Computed properties of NbMo2CN2 (P3m1)

NbMo2CN2 was derived from NbW2CN2 (P3m1; itself made from WN by substitution) by replacing W by Mo.

The geometry is from PBE (420 eV cutoff) under symmetry constraints. Values from the machine-learned potential SevenNet-0 and r2SCAN follow a separate relaxation.

Computing times, on virtual CPUs of a shared Intel Xeon (Granite Rapids) server
Method | k-points | One run
PBE | 14×14×4 | 48 s on 1 CPU
r2SCAN | 14×14×4 | 29 s on 1 CPU
SevenNet-0 | n/a | under 1 s on 1 CPU
One run is the wall time to compute the 6-atom cell from scratch, at fixed geometry with those k-points, plus any analysis of its bands, orbitals and charges, which differs between methods.

The density of states is a broadened average over interpolated bands, and can be 20% or more from the value at the Fermi level itself. The formation energy's elemental references include diamond-cubic C.

The crystal is trigonal (P3m1). Its primitive cell in POSCAR format:
NbMo2CN2
1.0
2.9229 0 0
-1.4615 2.5313 0
0 0 8.5497
C N Nb Mo
1 2 1 2
Direct
0 0 0.6572
0 0 0.0099
0 0 0.332
0.3333 0.6667 0.8332
0.3333 0.6667 0.1689
0.3333 0.6667 0.4988

Method | Formation energy (eV/atom) | Volume per atom (Å³) | Bulk modulus (GPa) | Density of states at E_F (states/eV per atom)
PBE | −0.494 | 10.54 | n/a | 0.33
SevenNet-0 | −0.392 | 10.71 | 306 | n/a
r2SCAN | −0.603 | 10.46 | n/a | 0.32

It has no band gap in PBE, and the states at the Fermi level are mainly Mo d and Nb d.

At 0 K, SevenNet-0 finds no imaginary vibration in a supercell of 24 atoms.